Relaxed structures: Ge2SbAsTe5

The amount of I in Ge2SbAsTe5 was varied, by putting it in place of one Te atom (next to 3 Ge and 3 Sb) in cells of 36 and 9 atoms. In each cell the atoms and the lattice relaxed.

I substituting for Te (next to 3 Ge and 3 Sb) in Ge2SbAsTe5 (P3m1), 5% I, relaxed in rev-vdW-DF2 (VASP):
{"group": "P3m1", "cell": {"a": 8.481, "c": 16.756}, "sites": [["As", "1b", "1/3", "2/3", 0.1882], ["As", "3d", 0.3319, 0.166, 0.1771], ["Ge", "1a", 0, 0, 0.3966], ["Ge", "1c", "2/3", "1/3", 0.6029], ["Ge", "3d", 0.1735, 0.3469, 0.5911], ["Ge", "3d", 0.5032, 0.0064, 0.3845], ["I", "1a", 0, 0, 0.7031], ["Sb", "1b", "1/3", "2/3", 0.8217], ["Sb", "3d", 0.341, 0.1705, 0.827], ["Te", "1a", 0, 0, 0.0875], ["Te", "1b", "1/3", "2/3", 0.495], ["Te", "1c", "2/3", "1/3", 0.2898], ["Te", "1c", "2/3", "1/3", 0.9323], ["Te", "3d", 0.0001, 0.5001, 0.7033], ["Te", "3d", 0.0024, 0.5012, 0.0924], ["Te", "3d", 0.1661, 0.3322, 0.292], ["Te", "3d", 0.1673, 0.3347, 0.9295], ["Te", "3d", 0.3345, 0.1673, 0.4975]]}

I substituting for Te (next to 3 Ge and 3 Sb) in Ge2SbAsTe5 (P3m1), 20% I, relaxed in rev-vdW-DF2 (VASP):
9
Lattice="2.1466 -3.7181 0 -4.2932 0 0 0 0 -17.1019" pbc="T T T"
Te 0 -2.479 -16.04
Sb 0 0 -14.374
I -2.147 -1.239 -12.157
Ge 0 -2.479 -9.923
Te 0 0 -8.463
Ge -2.147 -1.239 -6.42
Te 0 -2.479 -4.97
As 0 0 -2.971
Te -2.147 -1.239 -1.639
